Trigonal Bi5SbNi6 from first principles

Bi5SbNi6 was built from BiPd (P63/mmc) by replacing Pd by Ni, then replacing 16.7% of the Bi by Sb in an ordered pattern.

Structure relaxed by PBEsol in the program VASP. Relaxed separately: the machine-learned potential SevenNet-l3i5.

Computing times, on virtual CPUs of a shared server
Method | k-points | One run
PBEsol (VASP) | 6×6×6 | 3.3 min on 2 CPUs
SevenNet-l3i5 | n/a | under 1 s on 1 CPU
One run is the wall time to compute the 12-atom cell from scratch, at fixed geometry with those k-points, plus any analysis of its bands, orbitals and charges, which differs between methods.

The density of states is a broadened average over interpolated bands, and can be 20% or more from the value at the Fermi level itself. The properties listed below are for a state with no moment on Ni.

The crystal is trigonal, R32 (No. 155, hexagonal axes), with a = 7.047 Å, c = 15.503 Å. Its sites are Ni 18f (0.3234, 0.3229, 0.0823); Sb 3a (0, 0, 0); Bi 6c (0, 0, 0.3325), 9e (0, 0.3308, 1/2).

At 0 K, SevenNet-l3i5 finds no imaginary vibration at the zone centre.

Method | Formation energy (eV/atom) | Volume per atom (Å³) | Bulk modulus (GPa) | Density of states within 0.4 eV of E_F (states/eV per atom)
PBEsol | −0.099 | 18.52 | n/a | 0.61
SevenNet-l3i5 | −0.075 | 19.37 | 91 | n/a

It has no band gap in PBEsol, and the states at the Fermi level are mainly Ni d. Local-orbital PBE in the program SIESTA disagrees on the formation energy, giving 0.050 eV/atom.